Orthorhombic Li12Bi4SO11 from first principles

This crystal was modelled from Li3AuO3 (P42/mnm) by replacing 8.33% of the O by S in an ordered pattern, then replacing Au by Bi.

Method
The geometry is from PBEsol (420 eV cutoff) under symmetry constraints. Values from the machine-learned potential MACE-MPA-0 follow a separate relaxation.

Computing times, on virtual CPUs of a shared Intel Xeon (Granite Rapids) server
Method | k-points | One run
PBEsol | 4×4×9 | 2.9 min on 2 CPUs
r2SCAN | 4×4×9 | 2.9 min on 2 CPUs
HSE06 | 2×2×5 | 5.3 min on 4 CPUs
MACE-MPA-0 | n/a | 1.1 s on 1 CPU
One run is the wall time to compute the 28-atom cell from scratch, at fixed geometry with those k-points, plus any analysis of its bands, orbitals and charges, which differs between methods.

The cell's proportions changed by 25% as it relaxed. A machine-learned potential finds that this structure, once disturbed, distorts and gains at least 87 meV per atom. The density of states is a broadened average over interpolated bands, and can be 20% or more from the value at the Fermi level itself. The formation energy's elemental references include the S8 molecule.

Structure
data_Li12Bi4SO11
_symmetry_space_group_name_H-M 'Amm2'
_symmetry_Int_Tables_number 38
_cell_length_a 3.279
_cell_length_b 14.492
_cell_length_c 14.677
_cell_angle_alpha 90
_cell_angle_beta 90
_cell_angle_gamma 90
loop_
_atom_site_label
_atom_site_fract_x
_atom_site_fract_y
_atom_site_fract_z
Li1 0 0.2114 0.3573
Li2 0.5 0.1443 0.2175
Li3 0.5 0.3562 0.2796
Li4 0 0.2895 0.1293
Li5 0 0 0.2138
Li6 0.5 0.1729 0.4997
Li7 0 0 0.8238
S1 0.5 0 0.1135
O1 0.5 0 0.8906
O2 0 0.3929 0.0076
O3 0 0.1071 0.2823
O4 0.5 0.2654 0.3832
O5 0.5 0.2298 0.0998
O6 0 0.3904 0.2268
Bi1 0 0 0.6267
Bi2 0.5 0.3694 0.4872
Bi3 0 0 0.3911

Properties
Method | Formation energy (eV/atom) | Volume per atom (Å³) | Density of states within 0.4 eV of E_F (states/eV per atom)
PBEsol | −1.472 | 12.45 | 0.21
MACE-MPA-0 | n/a | 13.19 | n/a

It has no band gap in PBEsol.

Stability
At 0 K, MACE-MPA-0 finds it unstable, with imaginary vibration at the zone centre (down to 110i cm⁻¹).